Relaxed structures: SrCaAu2Sn2

In SrCaAu2Sn2, one Sr atom in 6 was replaced by Ba or Eu. All runs used one cell of 36 atoms, in which the atoms and the lattice relaxed.

SrCaAu2Sn2 (P-3m1), relaxed in PBEsol:
{"group": "P-3m1", "cell": {"a": 4.781, "c": 7.478}, "sites": [["Au", "2d", "1/3", "2/3", 0.2961], ["Ca", "1b", 0, 0, 0.5], ["Sn", "2d", "1/3", "2/3", 0.7159], ["Sr", "1a", 0, 0, 0]]}

SrCaAu2Sn2 (P-3m1), relaxed in HSE06:
{"group": "P-3m1", "cell": {"a": 4.82, "c": 7.647}, "sites": [["Au", "2d", "1/3", "2/3", 0.2964], ["Ca", "1b", 0, 0, 0.5], ["Sn", "2d", "1/3", "2/3", 0.7147], ["Sr", "1a", 0, 0, 0]]}

Ba substituting for Sr in SrCaAu2Sn2 (P-3m1), 1 in 6, relaxed in PBEsol:
{"group": "P-31m", "cell": {"a": 8.287, "c": 15.117}, "sites": [["Au", "6k", 0, 0.3334, 0.6464], ["Au", "6k", 0, 0.3344, 0.1534], ["Ba", "1a", 0, 0, 0], ["Ca", "2e", 0, 0, 0.2527], ["Ca", "4h", "1/3", "2/3", 0.252], ["Sn", "6k", 0, 0.3334, 0.3591], ["Sn", "6k", 0, 0.334, 0.8545], ["Sr", "1b", 0, 0, 0.5], ["Sr", "2c", "1/3", "2/3", 0], ["Sr", "2d", "1/3", "2/3", 0.5]]}

Ba substituting for Sr in SrCaAu2Sn2 (P-3m1), 1 in 6, relaxed in r2SCAN:
{"group": "P-31m", "cell": {"a": 8.336, "c": 15.444}, "sites": [["Au", "6k", 0, 0.3333, 0.6454], ["Au", "6k", 0, 0.3344, 0.1545], ["Ba", "1a", 0, 0, 0], ["Ca", "2e", 0, 0, 0.2528], ["Ca", "4h", "1/3", "2/3", 0.2522], ["Sn", "6k", 0, 0.3334, 0.3585], ["Sn", "6k", 0, 0.3342, 0.8547], ["Sr", "1b", 0, 0, 0.5], ["Sr", "2c", "1/3", "2/3", 0], ["Sr", "2d", "1/3", "2/3", 0.5]]}

Ba substituting for Sr in SrCaAu2Sn2 (P-3m1), 1 in 6, relaxed in HSE06:
{"group": "P-31m", "cell": {"a": 8.353, "c": 15.44}, "sites": [["Au", "6k", 0, 0.3334, 0.6462], ["Au", "6k", 0, 0.3346, 0.1533], ["Ba", "1a", 0, 0, 0], ["Ca", "2e", 0, 0, 0.2528], ["Ca", "4h", "1/3", "2/3", 0.252], ["Sn", "6k", 0, 0.3334, 0.3586], ["Sn", "6k", 0, 0.334, 0.8541], ["Sr", "1b", 0, 0, 0.5], ["Sr", "2c", "1/3", "2/3", 0], ["Sr", "2d", "1/3", "2/3", 0.5]]}

Eu substituting for Sr in SrCaAu2Sn2 (P-3m1), 1 in 6, spin-polarized, relaxed in PBEsol:
{"group": "P-31m", "cell": {"a": 8.269, "c": 14.885}, "sites": [["Au", "6k", 0, 0.3333, 0.6471], ["Au", "6k", 0, 0.3336, 0.147], ["Ca", "2e", 0, 0, 0.2485], ["Ca", "4h", "1/3", "2/3", 0.2482], ["Eu", "1a", 0, 0, 0], ["Sn", "6k", 0, 0.3318, 0.8636], ["Sn", "6k", 0, 0.3333, 0.3557], ["Sr", "1b", 0, 0, 0.5], ["Sr", "2c", "1/3", "2/3", 0], ["Sr", "2d", "1/3", "2/3", 0.5]]}

Eu substituting for Sr in SrCaAu2Sn2 (P-3m1), 1 in 6, spin-polarized, relaxed in r2SCAN:
{"group": "P-31m", "cell": {"a": 8.313, "c": 15.278}, "sites": [["Au", "6k", 0, 0.3333, 0.6456], ["Au", "6k", 0, 0.3339, 0.1496], ["Ca", "2e", 0, 0, 0.2492], ["Ca", "4h", "1/3", "2/3", 0.2488], ["Eu", "1a", 0, 0, 0], ["Sn", "6k", 0, 0.3318, 0.8629], ["Sn", "6k", 0, 0.3333, 0.3555], ["Sr", "1b", 0, 0, 0.5], ["Sr", "2c", "1/3", "2/3", 0], ["Sr", "2d", "1/3", "2/3", 0.5]]}

Eu substituting for Sr in SrCaAu2Sn2 (P-3m1), 1 in 6, spin-polarized, relaxed in HSE06:
{"group": "P-31m", "cell": {"a": 8.339, "c": 15.281}, "sites": [["Au", "6k", 0, 0.3333, 0.6478], ["Au", "6k", 0, 0.3339, 0.1485], ["Ca", "2e", 0, 0, 0.2494], ["Ca", "4h", "1/3", "2/3", 0.2493], ["Eu", "1a", 0, 0, 0], ["Sn", "6k", 0, 0.3325, 0.8597], ["Sn", "6k", 0, 0.3333, 0.3565], ["Sr", "1b", 0, 0, 0.5], ["Sr", "2c", "1/3", "2/3", 0], ["Sr", "2d", "1/3", "2/3", 0.5]]}
